Relaxed structures: Ba3MgTa2O9

In Ba3MgTa2O9, one Ta atom in 6 was replaced by Nb, Mo or Hf. All runs used one cell of 45 atoms, in which the atoms and the lattice relaxed.

Ba3MgTa2O9 (P-3m1), relaxed in r2SCAN:
{"group": "P-3m1", "cell": {"a": 5.781, "c": 7.103}, "sites": [["Ba", "1a", 0, 0, 0], ["Ba", "2d", "1/3", "2/3", 0.3363], ["Mg", "1b", 0, 0, 0.5], ["O", "3e", 0, 0.5, 0], ["O", "6i", 0.1719, 0.3438, 0.6752], ["Ta", "2d", "1/3", "2/3", 0.823]]}

Nb substituting for Ta in Ba3MgTa2O9 (P-3m1), 1 in 6, relaxed in r2SCAN:
{"group": "R3", "cell": {"a": 10.014, "c": 21.308}, "sites": [["Ba", "3a", 0, 0, 0.2217], ["Ba", "3a", 0, 0, 0.5546], ["Ba", "3a", 0, 0, 0.8883], ["Ba", "9b", 0.0003, 0.3333, 0.4454], ["Ba", "9b", 0.0005, 0.6668, 0.6666], ["Mg", "9b", 0, 0.666, 0.1669], ["Nb", "3a", 0, 0, 0.0598], ["O", "9b", 0.0001, 0.1678, 0.9998], ["O", "9b", 0.0001, 0.4951, 0.8917], ["O", "9b", 0.0002, 0.4947, 0.225], ["O", "9b", 0.0002, 0.8386, 0.7749], ["O", "9b", 0.0003, 0.1666, 0.3332], ["O", "9b", 0.1613, 0.1613, 0.1083], ["O", "9b", 0.1615, 0.3336, 0.8916], ["O", "9b", 0.1616, 0.1614, 0.4415], ["O", "9b", 0.1667, 0.0004, 0.6666], ["Ta", "3a", 0, 0, 0.3923], ["Ta", "3a", 0, 0, 0.7257], ["Ta", "9b", 0, 0.3333, 0.2744]]}

Nb substituting for Ta in Ba3MgTa2O9 (P-3m1), 1 in 6, relaxed in PBEsol:
{"group": "R3", "cell": {"a": 9.961, "c": 21.198}, "sites": [["Ba", "3a", 0, 0, 0.2216], ["Ba", "3a", 0, 0, 0.5548], ["Ba", "3a", 0, 0, 0.8878], ["Ba", "9b", 0.0001, 0.3333, 0.7788], ["Ba", "9b", 0.0006, 0.6667, 0.9999], ["Mg", "9b", 0, 0.6661, 0.5002], ["Nb", "3a", 0, 0, 0.393], ["O", "9b", 0.0001, 0.1675, 0.3333], ["O", "9b", 0.0001, 0.4954, 0.5582], ["O", "9b", 0.0002, 0.4958, 0.2248], ["O", "9b", 0.0002, 0.8379, 0.1084], ["O", "9b", 0.0003, 0.1666, 0.6666], ["O", "9b", 0.1619, 0.1618, 0.4417], ["O", "9b", 0.1622, 0.3336, 0.2248], ["O", "9b", 0.1624, 0.1622, 0.7751], ["O", "9b", 0.1667, 0.0004, 0], ["Ta", "3a", 0, 0, 0.059], ["Ta", "3a", 0, 0, 0.7256], ["Ta", "9b", 0.0001, 0.3334, 0.2744]]}

Mo substituting for Ta in Ba3MgTa2O9 (P-3m1), 1 in 6, spin-polarized, relaxed in r2SCAN:
{"group": "R3", "cell": {"a": 10.014, "c": 21.23}, "sites": [["Ba", "3a", 0, 0, 0.2201], ["Ba", "3a", 0, 0, 0.5548], ["Ba", "3a", 0, 0, 0.8898], ["Ba", "9b", 0, 0.3332, 0.1118], ["Ba", "9b", 0.001, 0.6669, 0.6667], ["Mg", "9b", 0.0016, 0.6683, 0.5005], ["Mo", "3a", 0, 0, 0.0593], ["O", "9b", 0.0005, 0.1694, 0.001], ["O", "9b", 0.0006, 0.8386, 0.7753], ["O", "9b", 0.0007, 0.4951, 0.8913], ["O", "9b", 0.0008, 0.1663, 0.3332], ["O", "9b", 0.1611, 0.1608, 0.1064], ["O", "9b", 0.1613, 0.3334, 0.5586], ["O", "9b", 0.1619, 0.1615, 0.4417], ["O", "9b", 0.1619, 0.3339, 0.8915], ["O", "9b", 0.1669, 0.0014, 0.6667], ["Ta", "3a", 0, 0, 0.3922], ["Ta", "3a", 0, 0, 0.726], ["Ta", "9b", 0.0005, 0.3338, 0.9413]]}

Mo substituting for Ta in Ba3MgTa2O9 (P-3m1), 1 in 6, spin-polarized, relaxed in PBEsol:
{"group": "R3", "cell": {"a": 9.956, "c": 21.125}, "sites": [["Ba", "3a", 0, 0, 0.2226], ["Ba", "3a", 0, 0, 0.5532], ["Ba", "3a", 0, 0, 0.888], ["Ba", "9b", 0.0006, 0.3338, 0.112], ["Ba", "9b", 0.0009, 0.6668, 0.0001], ["Mg", "9b", 0.0001, 0.6656, 0.5004], ["Mo", "3a", 0, 0, 0.392], ["O", "9b", 0.0005, 0.1664, 0.6666], ["O", "9b", 0.0005, 0.1678, 0.3343], ["O", "9b", 0.0007, 0.4955, 0.2244], ["O", "9b", 0.0009, 0.8379, 0.1087], ["O", "9b", 0.1609, 0.1607, 0.4401], ["O", "9b", 0.1624, 0.3335, 0.8918], ["O", "9b", 0.1628, 0.1623, 0.7753], ["O", "9b", 0.1629, 0.3339, 0.2247], ["O", "9b", 0.1669, 0.0011, 0], ["Ta", "3a", 0, 0, 0.0592], ["Ta", "3a", 0, 0, 0.7256], ["Ta", "9b", 0.0005, 0.3335, 0.2747]]}

Hf substituting for Ta in Ba3MgTa2O9 (P-3m1), 1 in 6, spin-polarized, relaxed in r2SCAN:
{"group": "R3", "cell": {"a": 10.043, "c": 21.383}, "sites": [["Ba", "3a", 0, 0, 0.2206], ["Ba", "3a", 0, 0, 0.5537], ["Ba", "3a", 0, 0, 0.8874], ["Ba", "9b", 0.0001, 0.667, 0.6669], ["Ba", "9b", 0.0002, 0.3319, 0.4455], ["Hf", "3a", 0, 0, 0.3914], ["Mg", "9b", 0.0002, 0.6672, 0.8334], ["O", "9b", 0.0002, 0.8327, 0.4441], ["O", "9b", 0.0005, 0.4941, 0.8918], ["O", "9b", 0.0011, 0.4948, 0.558], ["O", "9b", 0.0012, 0.84, 0.7745], ["O", "9b", 0.0013, 0.1667, 0.6663], ["O", "9b", 0.1611, 0.4937, 0.999], ["O", "9b", 0.1612, 0.1598, 0.1083], ["O", "9b", 0.1636, 0.335, 0.5589], ["O", "9b", 0.166, 0.0007, 0.9999], ["Ta", "3a", 0, 0, 0.0586], ["Ta", "3a", 0, 0, 0.7249], ["Ta", "9b", 0.0002, 0.333, 0.9411]]}

Hf substituting for Ta in Ba3MgTa2O9 (P-3m1), 1 in 6, spin-polarized, relaxed in PBEsol:
{"group": "R3", "cell": {"a": 9.99, "c": 21.275}, "sites": [["Ba", "3a", 0, 0, 0.22], ["Ba", "3a", 0, 0, 0.554], ["Ba", "3a", 0, 0, 0.8872], ["Ba", "9b", 0.0002, 0.6668, 0.0004], ["Ba", "9b", 0.0002, 0.3314, 0.1122], ["Hf", "3a", 0, 0, 0.0581], ["Mg", "9b", 0.0002, 0.6661, 0.1668], ["O", "9b", 0.0003, 0.8323, 0.1108], ["O", "9b", 0.0005, 0.4948, 0.5583], ["O", "9b", 0.0012, 0.4955, 0.2245], ["O", "9b", 0.0013, 0.8393, 0.4413], ["O", "9b", 0.0014, 0.1667, 0.3329], ["O", "9b", 0.1612, 0.4937, 0.6657], ["O", "9b", 0.1619, 0.1604, 0.7752], ["O", "9b", 0.1646, 0.3351, 0.2254], ["O", "9b", 0.1661, 0.0008, 0.6666], ["Ta", "3a", 0, 0, 0.3915], ["Ta", "3a", 0, 0, 0.7252], ["Ta", "9b", 0.0004, 0.3337, 0.2745]]}
